Relaxed structures: ScAlN2

Shear strain was applied to ScAlN2 between [1-100] and [11-20]. The strain is the decrease of the right angle between them, in hundredths of a radian. Indices refer to the conventional cell of the ordered crystal (R-3m). On the cubic axes of the simpler crystal in which Al and Sc aren't told apart, [11-20] is of the type <110> and [1-100] is of the type <211>. Only the atoms relaxed in the strained cells.

ScAlN2 (R-3m), +2.25% shear strain between [1-100] and [11-20], relaxed in r2SCAN (VASP):
{"group": "P-1", "cell": {"a": 3.01, "b": 3.04, "c": 5.221, "alpha": 73.3, "beta": 73.36, "gamma": 60.97}, "sites": [["Al", "1h", 0.5, 0.5, 0.5], ["N", "2i", 0.2429, 0.2463, 0.271], ["Sc", "1a", 0, 0, 0]]}

ScAlN2 (R-3m), +2.25% shear strain between [1-100] and [11-20], relaxed in PBEsol (Quantum ESPRESSO):
{"group": "P-1", "cell": {"a": 3.0, "b": 3.03, "c": 5.19, "alpha": 73.25, "beta": 73.31, "gamma": 60.97}, "sites": [["Al", "1h", 0.5, 0.5, 0.5], ["N", "2i", 0.2436, 0.2465, 0.2689], ["Sc", "1a", 0, 0, 0]]}

ScAlN2 (R-3m), +4.5% shear strain between [1-100] and [11-20], relaxed in r2SCAN (VASP):
{"group": "P-1", "cell": {"a": 2.981, "b": 3.041, "c": 5.216, "alpha": 73.51, "beta": 73.63, "gamma": 61.95}, "sites": [["Al", "1h", 0.5, 0.5, 0.5], ["N", "2i", 0.2426, 0.2497, 0.2709], ["Sc", "1a", 0, 0, 0]]}

ScAlN2 (R-3m), +4.5% shear strain between [1-100] and [11-20], relaxed in PBEsol (Quantum ESPRESSO):
{"group": "P-1", "cell": {"a": 2.971, "b": 3.03, "c": 5.184, "alpha": 73.46, "beta": 73.58, "gamma": 61.95}, "sites": [["Al", "1h", 0.5, 0.5, 0.5], ["N", "2i", 0.2434, 0.2495, 0.2688], ["Sc", "1a", 0, 0, 0]]}

ScAlN2 (R-3m), +6.75% shear strain between [1-100] and [11-20], relaxed in r2SCAN (VASP):
{"group": "P-1", "cell": {"a": 2.951, "b": 3.042, "c": 5.21, "alpha": 73.71, "beta": 73.9, "gamma": 62.93}, "sites": [["Al", "1h", 0.5, 0.5, 0.5], ["N", "2i", 0.2421, 0.2532, 0.2708], ["Sc", "1a", 0, 0, 0]]}

ScAlN2 (R-3m), +6.75% shear strain between [1-100] and [11-20], relaxed in PBEsol (Quantum ESPRESSO):
{"group": "P-1", "cell": {"a": 2.942, "b": 3.031, "c": 5.178, "alpha": 73.66, "beta": 73.85, "gamma": 62.93}, "sites": [["Al", "1h", 0.5, 0.5, 0.5], ["N", "2i", 0.2429, 0.2525, 0.2688], ["Sc", "1a", 0, 0, 0]]}
